Tetragonal Tl3RbCl4 from first principles

Tl3RbCl4 was modelled from Cs3RbCl4 (Cmmm; itself made from CsCl by substitution) by rearranging the Rb and Cs atoms into a pattern of space group P4/mmm, then replacing Cs by Tl.

PBE: plane-wave DFT (VASP), gave the structure
PBE0@PBE: hybrid DFT (GPAW), at the PBE geometry
SevenNet-l3i5: machine-learned potential, relaxed for itself
LDA (VWN): all-electron DFT (FLEUR), at the PBE geometry

Computing times, on virtual CPUs of a shared server
Method | k-points | One run
PBE (VASP) | 3×3×7 | not given
LDA (VWN) (FLEUR) | 3×3×7 | 5.3 min on 1 CPU
PBE0@PBE (GPAW) | 2×2×4 | not given
SevenNet-l3i5 | n/a | under 1 s on 1 CPU
One run is the wall time to compute the 8-atom cell from scratch, at fixed geometry with those k-points, plus any analysis of its bands, orbitals and charges, which differs between methods.

A machine-learned potential finds that this structure, once disturbed, distorts and gains at least 29 meV per atom. Spin-orbit coupling is left out of the properties listed below, though the crystal holds Tl.

Tetragonal, P4/mmm (No. 123), with a = 7.845 Å, c = 3.919 Å
Cl 4j (0.251, 0.251, 0)
Rb 1b (0, 0, 1/2)
Tl 2e (0, 1/2, 1/2), 1d (1/2, 1/2, 1/2)

Property | Method and value
Band gap (eV) | PBE gives 2.43, PBE0@PBE gives 3.89, LDA (VWN) gives 2.21
Formation energy (eV/atom) | PBE gives −1.223, SevenNet-l3i5 gives −1.240
Volume per atom (Å³) | PBE gives 30.15, SevenNet-l3i5 gives 30.10
Bulk modulus (GPa) | SevenNet-l3i5 gives 20
Harmonic-mean electron mass (m_e) | PBE gives 0.302
Harmonic-mean hole mass (m_e) | PBE gives 0.52

In PBE the gap is indirect; the valence edge is mainly Cl p and Tl s; the conduction edge is mainly Tl p.

At 0 K, SevenNet-l3i5 finds it unstable, with imaginary vibration at the zone centre (down to 35i cm⁻¹).